Relaxed structures: Hg2Zn2Se3Te

In Hg2Zn2Se3Te, one Zn atom in 8 was replaced by Mg, Al or Fe. All runs used one cell of 32 atoms, in which the atoms and the lattice relaxed.

Hg2Zn2Se3Te (P-4m2), relaxed in HSE06:
{"group": "P-4m2", "cell": {"a": 4.256, "c": 12.141}, "sites": [["Hg", "2g", 0, 0.5, 0.6487], ["Se", "1a", 0, 0, 0], ["Se", "2f", 0.5, 0.5, 0.2183], ["Te", "1d", 0, 0, 0.5], ["Zn", "2g", 0, 0.5, 0.1095]]}

Hg2Zn2Se3Te (P-4m2), relaxed in r2SCANh:
{"group": "P-4m2", "cell": {"a": 4.232, "c": 12.113}, "sites": [["Hg", "2g", 0, 0.5, 0.6497], ["Se", "1a", 0, 0, 0], ["Se", "2f", 0.5, 0.5, 0.2164], ["Te", "1d", 0, 0, 0.5], ["Zn", "2g", 0, 0.5, 0.1087]]}

Mg substituting for Zn in Hg2Zn2Se3Te (P-4m2), 1 in 8, relaxed in r2SCAN:
32
Lattice="0 8.5166 0 -8.5217 0 0 4.2608 4.2583 12.1317" pbc="T T T"
Se -4.261 0 0
Se -4.261 4.259 0
Zn -4.261 2.129 1.325
Mg 0 2.129 1.329
Zn -4.261 6.387 1.308
Zn 0 6.387 1.296
Se -6.39 6.387 2.605
Se -2.132 6.387 2.605
Se -6.32 2.129 2.671
Se -2.202 2.129 2.671
Hg -6.365 4.285 4.262
Hg -2.157 4.285 4.262
Hg -6.365 8.489 4.262
Hg -2.157 8.489 4.262
Te 0 4.278 6.047
Te 0 8.497 6.047
Te -4.261 4.269 6.101
Te -4.261 8.506 6.101
Hg 0 10.646 7.825
Hg -4.261 6.387 7.926
Hg 0 6.387 7.894
Hg -4.261 10.646 7.905
Se -2.121 6.387 9.532
Se 2.121 6.387 9.532
Se -2.103 10.646 9.485
Se 2.103 10.646 9.485
Zn -2.114 4.238 10.802
Zn 2.114 4.238 10.802
Zn -2.114 8.537 10.802
Zn 2.114 8.537 10.802
Se -4.261 8.577 12.079
Se -4.261 12.714 12.079

Mg substituting for Zn in Hg2Zn2Se3Te (P-4m2), 1 in 8, relaxed in PBEsol:
32
Lattice="0 8.4663 0 -8.4705 0 0 4.2353 4.2331 12.0275" pbc="T T T"
Se -4.235 -0.001 0
Se -4.235 4.234 0
Zn -4.235 2.117 1.311
Mg 0 2.117 1.321
Zn -4.235 6.35 1.301
Zn 0 6.35 1.294
Se -6.351 6.35 2.594
Se -2.119 6.35 2.594
Se -6.272 2.117 2.664
Se -2.198 2.117 2.664
Hg -6.328 4.26 4.229
Hg -2.143 4.26 4.229
Hg -6.328 8.439 4.229
Hg -2.143 8.439 4.229
Te -4.235 4.247 6.05
Te 0 4.255 5.995
Te 0 8.444 5.995
Te -4.235 8.452 6.05
Hg 0 6.35 7.827
Hg -4.235 10.583 7.83
Hg 0 10.583 7.754
Hg -4.235 6.35 7.861
Se -2.108 6.35 9.443
Se 2.108 6.35 9.443
Se -2.09 10.583 9.39
Se 2.09 10.583 9.39
Zn -2.101 4.211 10.704
Zn 2.101 4.211 10.704
Zn -2.101 8.489 10.704
Zn 2.101 8.489 10.704
Se -4.235 8.536 11.969
Se -4.235 12.63 11.969

Mg substituting for Zn in Hg2Zn2Se3Te (P-4m2), 1 in 8, relaxed in HSE06:
32
Lattice="0 8.5461 0 -8.5491 0 0 4.2746 4.2731 12.1335" pbc="T T T"
Se -4.275 4.274 0
Se -4.275 8.545 0
Zn -4.275 2.137 1.339
Mg 0 2.137 1.339
Zn -4.275 6.41 1.326
Zn 0 6.41 1.315
Se -6.411 6.41 2.644
Se -2.138 6.41 2.644
Se -6.349 2.137 2.699
Se -2.201 2.137 2.699
Hg -6.392 4.295 4.278
Hg -2.157 4.295 4.278
Hg -6.392 8.525 4.278
Hg -2.157 8.525 4.278
Te -4.275 4.285 6.095
Te 0 4.289 6.053
Te -4.275 8.534 6.095
Te 0 8.53 6.053
Hg 0 10.683 7.823
Hg -4.275 6.41 7.907
Hg 0 6.41 7.878
Hg -4.275 10.683 7.879
Se -2.129 6.41 9.498
Se 2.129 6.41 9.498
Se -2.117 10.683 9.455
Se 2.117 10.683 9.455
Zn -2.123 4.254 10.79
Zn 2.123 4.254 10.79
Zn -2.123 8.565 10.79
Zn 2.123 8.565 10.79
Se -4.275 8.602 12.087
Se -4.275 12.763 12.087

Mg substituting for Zn in Hg2Zn2Se3Te (P-4m2), 1 in 8, relaxed in r2SCANh:
32
Lattice="0 8.5018 0 -8.5066 0 0 4.2533 4.2509 12.1045" pbc="T T T"
Se -4.253 -0.001 0
Se -4.253 4.252 0
Zn -4.253 2.125 1.326
Mg 0 2.125 1.33
Zn -4.253 6.376 1.311
Zn 0 6.376 1.3
Se -6.379 6.376 2.613
Se -2.128 6.376 2.613
Se -6.311 2.125 2.676
Se -2.196 2.125 2.676
Hg -6.355 4.277 4.258
Hg -2.152 4.277 4.258
Hg -6.355 8.476 4.258
Hg -2.152 8.476 4.258
Te 0 4.27 6.034
Te 0 8.482 6.034
Te -4.253 4.262 6.086
Te -4.253 8.491 6.086
Hg 0 10.627 7.804
Hg -4.253 6.376 7.903
Hg 0 6.376 7.871
Hg -4.253 10.627 7.88
Se -2.117 6.376 9.498
Se 2.117 6.376 9.498
Se -2.101 10.627 9.452
Se 2.101 10.627 9.452
Zn -2.111 4.23 10.773
Zn 2.111 4.23 10.773
Zn -2.111 8.522 10.773
Zn 2.111 8.522 10.773
Se -4.253 8.562 12.053
Se -4.253 12.693 12.053

Al substituting for Zn in Hg2Zn2Se3Te (P-4m2), 1 in 8, relaxed in r2SCAN:
32
Lattice="0 8.4636 0 -8.5095 0 0 4.2547 4.2318 12.2754" pbc="T T T"
Se 0 0.065 0.014
Se 0 4.167 0.014
Zn -4.255 2.116 1.29
Zn -4.255 6.348 1.292
Al 0 2.116 1.361
Zn 0 6.348 1.362
Se -6.434 2.116 2.634
Se -2.075 2.116 2.634
Se -6.38 6.348 2.589
Se -2.129 6.348 2.589
Hg -6.422 4.311 4.329
Hg -2.088 4.311 4.329
Hg -6.422 8.384 4.329
Hg -2.088 8.384 4.329
Te -4.255 4.196 6.096
Te -4.255 8.499 6.096
Te 0 4.157 6.173
Te 0 8.538 6.173
Hg -4.255 6.348 7.901
Hg 0 6.348 7.901
Hg -4.255 10.58 7.997
Hg 0 10.58 8.151
Se -2.13 6.348 9.581
Se 2.13 6.348 9.581
Se -2.178 10.58 9.711
Se 2.178 10.58 9.711
Zn -2.103 4.276 10.926
Zn 2.103 4.276 10.926
Zn -2.103 8.419 10.926
Zn 2.103 8.419 10.926
Se 0 4.246 12.268
Se 0 8.449 12.268

Al substituting for Zn in Hg2Zn2Se3Te (P-4m2), 1 in 8, relaxed in PBEsol:
32
Lattice="0 8.4072 0 -8.4793 0 0 4.2397 4.2036 12.1232" pbc="T T T"
Se 0 0.044 0.003
Se 0 4.159 0.003
Zn -4.24 2.102 1.283
Al 0 2.102 1.348
Zn -4.24 6.305 1.293
Zn 0 6.305 1.358
Se -6.394 2.102 2.62
Se -2.085 2.102 2.62
Se -6.357 6.305 2.58
Se -2.123 6.305 2.58
Hg -6.394 4.268 4.278
Hg -2.086 4.268 4.278
Hg -6.394 8.343 4.278
Hg -2.086 8.343 4.278
Te -4.24 4.164 6.019
Te -4.24 8.447 6.019
Te 0 4.141 6.087
Te 0 8.47 6.087
Hg -4.24 6.305 7.8
Hg 0 6.305 7.822
Hg -4.24 10.509 7.903
Hg 0 10.509 8.02
Se -2.126 6.305 9.451
Se 2.126 6.305 9.451
Se -2.159 10.509 9.563
Se 2.159 10.509 9.563
Zn -2.094 4.245 10.788
Zn 2.094 4.245 10.788
Zn -2.094 8.366 10.788
Zn 2.094 8.366 10.788
Se 0 4.212 12.115
Se 0 8.399 12.115

Fe substituting for Zn in Hg2Zn2Se3Te (P-4m2), 1 in 8, spin-polarized, relaxed in r2SCAN:
32
Lattice="0 8.4732 0 -8.4806 0 0 4.2403 4.2366 12.1613" pbc="T T T"
Se -4.24 0.002 0.003
Se -4.24 4.235 0.003
Zn -4.24 2.118 1.316
Fe 0 2.118 1.33
Zn -4.24 6.355 1.317
Zn 0 6.355 1.313
Se -6.37 2.118 2.619
Se -2.111 2.118 2.619
Se -6.362 6.355 2.614
Se -2.119 6.355 2.614
Hg -6.353 4.24 4.257
Hg -2.127 4.24 4.257
Hg -6.353 8.47 4.257
Hg -2.127 8.47 4.257
Te -4.24 4.24 6.087
Te 0 4.237 6.074
Te -4.24 8.47 6.087
Te 0 8.473 6.074
Hg -4.24 6.355 7.922
Hg 0 6.355 7.899
Hg -4.24 10.591 7.912
Hg 0 10.591 7.898
Se -2.114 6.355 9.541
Se 2.114 6.355 9.541
Se -2.115 10.591 9.539
Se 2.115 10.591 9.539
Zn -2.118 4.235 10.843
Zn 2.118 4.235 10.843
Zn -2.118 8.475 10.843
Zn 2.118 8.475 10.843
Se -4.24 4.243 12.158
Se -4.24 8.467 12.158

Fe substituting for Zn in Hg2Zn2Se3Te (P-4m2), 1 in 8, spin-polarized, relaxed in PBEsol:
32
Lattice="0 8.4166 0 -8.4275 0 0 4.2137 4.2083 12.0166" pbc="T T T"
Se -4.214 0.002 0.004
Se 0 0.028 0.025
Se -4.214 4.207 0.004
Se 0 4.181 0.025
Zn -4.214 2.104 1.314
Fe 0 2.104 1.309
Zn -4.214 6.312 1.307
Zn 0 6.312 1.294
Se -6.359 2.104 2.563
Se -2.069 2.104 2.563
Se -6.322 6.312 2.595
Se -2.105 6.312 2.595
Hg -6.325 4.202 4.2
Hg -2.102 4.202 4.2
Hg -6.325 8.423 4.2
Hg -2.102 8.423 4.2
Te -4.214 4.2 5.996
Te 0 4.198 6.01
Te -4.214 8.425 5.996
Te 0 8.427 6.01
Hg -4.214 6.312 7.8
Hg 0 6.312 7.802
Hg -4.214 10.521 7.816
Hg 0 10.521 7.832
Se -2.108 6.312 9.412
Se 2.108 6.312 9.412
Se -2.114 10.521 9.435
Se 2.114 10.521 9.435
Zn -2.111 4.217 10.72
Zn 2.111 4.217 10.72
Zn -2.111 8.408 10.72
Zn 2.111 8.408 10.72

Fe substituting for Zn in Hg2Zn2Se3Te (P-4m2), 1 in 8, spin-polarized, relaxed in HSE06:
32
Lattice="0 8.5365 0 -8.5365 0 0 4.2683 4.2683 12.091" pbc="T T T"
Se 0 4.288 0.002
Se 0 8.517 0.002
Zn -4.268 2.134 1.327
Fe 0 2.134 1.328
Zn -4.268 6.402 1.323
Zn 0 6.402 1.319
Se -6.382 2.134 2.638
Se -2.155 2.134 2.638
Se -6.401 6.402 2.64
Se -2.136 6.402 2.64
Hg -6.398 4.271 4.248
Hg -2.138 4.271 4.248
Hg -6.398 8.533 4.248
Hg -2.138 8.533 4.248
Te -4.268 4.267 6.05
Te 0 4.27 6.042
Te -4.268 8.538 6.05
Te 0 8.535 6.042
Hg -4.268 6.402 7.844
Hg 0 6.402 7.847
Hg -4.268 10.671 7.848
Hg 0 10.671 7.837
Se -2.131 10.671 9.448
Se 2.131 10.671 9.448
Se -2.136 6.402 9.455
Se 2.136 6.402 9.455
Zn -2.133 4.264 10.766
Zn 2.133 4.264 10.766
Zn -2.133 8.54 10.766
Zn 2.133 8.54 10.766
Se 0 8.538 12.089
Se 0 12.803 12.089

Fe substituting for Zn in Hg2Zn2Se3Te (P-4m2), 1 in 8, spin-polarized, relaxed in r2SCANh:
32
Lattice="0 8.4892 0 -8.4904 0 0 4.2452 4.2446 12.0537" pbc="T T T"
Se 0 4.262 0.006
Se 0 8.472 0.006
Zn -4.245 2.122 1.312
Fe 0 2.122 1.315
Zn -4.245 6.367 1.309
Zn 0 6.367 1.305
Se -6.35 2.122 2.599
Se -2.141 2.122 2.599
Se -6.366 6.367 2.608
Se -2.125 6.367 2.608
Hg -6.364 4.245 4.22
Hg -2.127 4.245 4.22
Hg -6.364 8.489 4.22
Hg -2.127 8.489 4.22
Te -4.245 4.241 6.03
Te 0 4.246 6.023
Te -4.245 8.493 6.03
Te 0 8.488 6.023
Hg -4.245 6.367 7.829
Hg 0 6.367 7.836
Hg -4.245 10.611 7.839
Hg 0 10.611 7.826
Se -2.125 6.367 9.45
Se 2.125 6.367 9.45
Se -2.12 10.612 9.444
Se 2.12 10.612 9.444
Zn -2.123 4.242 10.746
Zn 2.123 4.242 10.746
Zn -2.123 8.492 10.746
Zn 2.123 8.492 10.746
Se 0 8.491 12.051
Se 0 12.732 12.051
